Relaxed structures: ScCu

In ScCu, one Sc atom in 16 was replaced by Ta or W. All runs used one cell of 32 atoms, in which the atoms and the lattice relaxed.

Ta substituting for Sc in ScCu (Pm-3m), 1 in 16, relaxed in PBE:
{"group": "Fm-3m", "cell": {"a": 13.002}, "sites": [["Cu", "32f", 0.1195, 0.1195, 0.3805], ["Cu", "32f", 0.1241, 0.1241, 0.1241], ["Sc", "4a", 0, 0, 0], ["Sc", "8c", 0.25, 0.25, 0.25], ["Sc", "24d", 0, 0.25, 0.25], ["Sc", "24e", 0, 0, 0.2491], ["Ta", "4b", 0, 0, 0.5]]}

W substituting for Sc in ScCu (Pm-3m), 1 in 16, relaxed in PBE:
{"group": "Fm-3m", "cell": {"a": 12.97}, "sites": [["Cu", "32f", 0.1191, 0.1191, 0.3809], ["Cu", "32f", 0.1238, 0.1238, 0.1238], ["Sc", "4a", 0, 0, 0], ["Sc", "8c", 0.25, 0.25, 0.25], ["Sc", "24d", 0, 0.25, 0.25], ["Sc", "24e", 0, 0, 0.2513], ["W", "4b", 0, 0, 0.5]]}
